Monoclinic GeHfSiO6 from first principles

GeHfSiO6 was built from GeSi2O6 (C222; itself made from SiO2 by substitution) by replacing 50% of the Si by Hf in an ordered pattern.

Method
VASP relaxed the cell in PBEsol, with PBE PAW potentials (O, Si, Ge_d, Hf_pv), a 520 eV cutoff, Gaussian smearing of 0.02 eV. That geometry also served for the hybrid HSEsol (VASP). A copy was also relaxed with the machine-learned potential SevenNet-l3i5.

Computing times, on virtual CPUs of a shared server
Method | k-points | One run
PBEsol (VASP) | 5×5×4 | 2.6 min on 1 CPU
SCAN (VASP) | 5×5×4 | 4.7 min on 2 CPUs
HSEsol (VASP) | 3×3×2 | 5.2 min on 4 CPUs
SevenNet-l3i5 | n/a | under 1 s on 1 CPU
One run is the wall time to compute the 9-atom cell from scratch, at fixed geometry with those k-points, plus any analysis of its bands, orbitals and charges, which differs between methods.

A machine-learned potential finds that this structure, once disturbed, distorts and gains at least 20 meV per atom.

Structure
The crystal is monoclinic (P2). Its primitive cell in POSCAR format:
GeHfSiO6
1.0
2.991 -4.8476 0
2.6206 4.6383 0
0 0 6.0983
O Hf Si Ge
6 1 1 1
Direct
0.7805 0.5959 0.652
0.2397 0.8123 0.0214
0.5723 0.7959 0.3263
0.2195 0.4041 0.652
0.7603 0.1877 0.0214
0.4277 0.2041 0.3263
0 0.5 0.8368
0.5 0 0.1748
0.5 0.5 0.4891

Hf has 4 O at 1.93 Å; Si has 4 O at 1.62 to 1.63 Å; Ge has 4 O at 1.74 Å.

Properties
Method | Band gap (eV) | Formation energy (eV/atom) | Volume per atom (Å³) | Harmonic-mean electron mass (m_e)
PBEsol | 4.45 | −2.616 | 18.01 | 0.639
HSEsol | 6.18 | n/a | n/a | n/a
SevenNet-l3i5 | n/a | −2.556 | 18.33 | n/a

In PBEsol the gap is indirect; the valence edge is mainly O p.

Stability
At 0 K, SevenNet-l3i5 finds it unstable, with imaginary vibration at the zone centre (down to 81i cm⁻¹).